Crystal record: K4Ca2Cd2Bi3Sb (Fmm2)

K4Ca2Cd2Bi3Sb was built from K2CaCdSb2 (P-4m2) by replacing 75% of the Sb by Bi in an ordered pattern.

Structure relaxed by HSE06 in our DFT code. Relaxed separately: r2SCAN (our DFT code), the machine-learned potential PET-MAD-S 1.6 and the hybrid HISS (our DFT code).

Computing times, on virtual CPUs of a shared AMD EPYC server
Method | k-points | One run
HSE06 (our DFT code) | 3×3×3 | 2.4 min on 2 CPUs
r2SCAN (our DFT code) | 4×4×4 | 2.3 min on 1 CPU
HISS (our DFT code) | 2×2×2 | 87 s on 1 CPU
PET-MAD-S 1.6 | n/a | under 1 s on 1 CPU
One run is the wall time to compute the 12-atom cell from scratch, at fixed geometry with those k-points, plus any analysis of its bands, orbitals and charges, which differs between methods. Semilocal runs correct the energies, forces and stresses of HSE06 (our DFT code) and HISS (our DFT code) for a coarse k-mesh, and a single run's time leaves them out.

Spin-orbit coupling is left out of the properties listed below, though the crystal holds Bi and Sb. HISS is a doubly range-separated hybrid on PBE, with exact exchange only at middle range.

Property | HSE06 | r2SCAN | PET-MAD-S 1.6 | HISS
Band gap (eV) | 0.75 | 0.67 | n/a | 0.95
Formation energy (eV/atom) | −0.666 | −0.723 | −0.738 | n/a
Volume per atom (Å³) | 36.38 | 36.05 | 36.03 | 36.29
Bulk modulus (GPa) | n/a | n/a | 20 | 21
Harmonic-mean electron mass (m_e) | n/a | 0.094 | n/a | 0.101
Shear modulus (GPa) | n/a | n/a | 13 | 13
Debye temperature from elasticity (K) | n/a | n/a | 167 | 165

In HSE06 the gap is direct in this ordered cell. PBEsol in our DFT code disagrees on the band gap, giving 0.32 eV. Local-orbital LDA in the program CP2K disagrees on the volume per atom, giving 33.17 Å³.

At 0 K, HSE06 finds no imaginary vibration at the zone centre.

The crystal is orthorhombic, Fmm2 (No. 42), with a = 10.099 Å, b = 10.107 Å, c = 17.106 Å. Its sites are K 8b (1/4, 1/4, 0.4257), 4a (0, 0, 0.5749), 4a (0, 0, 0.0714); Ca 8c (0, 0.2498, 0.2509); Cd 8d (0.2518, 0, 0.2509); Bi 8b (1/4, 1/4, 0.1429), 4a (0, 0, 0.3590); Sb 4a (0, 0, 0.8540).